Relaxed structures: Fe2O3

A uniaxial stress strained Fe2O3 along [11-20]. Positive strain is tensile. The atoms and the rest of the lattice relaxed, so that the only stress is the imposed one.

Fe2O3 (R-3c), spin-polarized, relaxed in PBE (VASP):
{"group": "R-3c", "cell": {"a": 4.784, "c": 13.326}, "sites": [["Fe", "12c", 0, 0, 0.1543], ["O", "18e", 0, 0.3131, 0.25]]}

Fe2O3 (R-3c), -1% uniaxial strain along [11-20], spin-polarized, relaxed in PBE (VASP):
{"group": "C2/c", "cell": {"a": 8.349, "b": 4.736, "c": 5.264, "beta": 122.34}, "sites": [["Fe", "8f", 0.0935, 0.25, 0.0367], ["O", "4e", 0, 0.435, 0.25], ["O", "8f", 0.1578, 0.0937, 0.7552]]}

Fe2O3 (R-3c), +1% uniaxial strain along [11-20], spin-polarized, relaxed in PBE (VASP):
{"group": "C2/c", "cell": {"a": 8.22, "b": 4.832, "c": 5.195, "beta": 121.38}, "sites": [["Fe", "8f", 0.0978, 0.2502, 0.0371], ["O", "4e", 0, 0.4393, 0.25], ["O", "8f", 0.1555, 0.0929, 0.7452]]}

Fe2O3 (R-3c), +2% uniaxial strain along [11-20], spin-polarized, relaxed in PBE (VASP):
{"group": "C2/c", "cell": {"a": 8.19, "b": 4.879, "c": 5.169, "beta": 121.23}, "sites": [["Fe", "8f", 0.0986, 0.2501, 0.0375], ["O", "4e", 0, 0.4409, 0.25], ["O", "8f", 0.155, 0.0926, 0.7432]]}

Fe2O3 (R-3c), +2% uniaxial strain along [11-20], other dimensions held, spin-polarized, relaxed in PBE (VASP):
{"group": "C2/c", "cell": {"a": 8.286, "b": 4.879, "c": 5.231, "beta": 121.87}, "sites": [["Fe", "8f", 0.0975, 0.2502, 0.0373], ["O", "4e", 0, 0.4398, 0.25], ["O", "8f", 0.155, 0.0931, 0.7458]]}
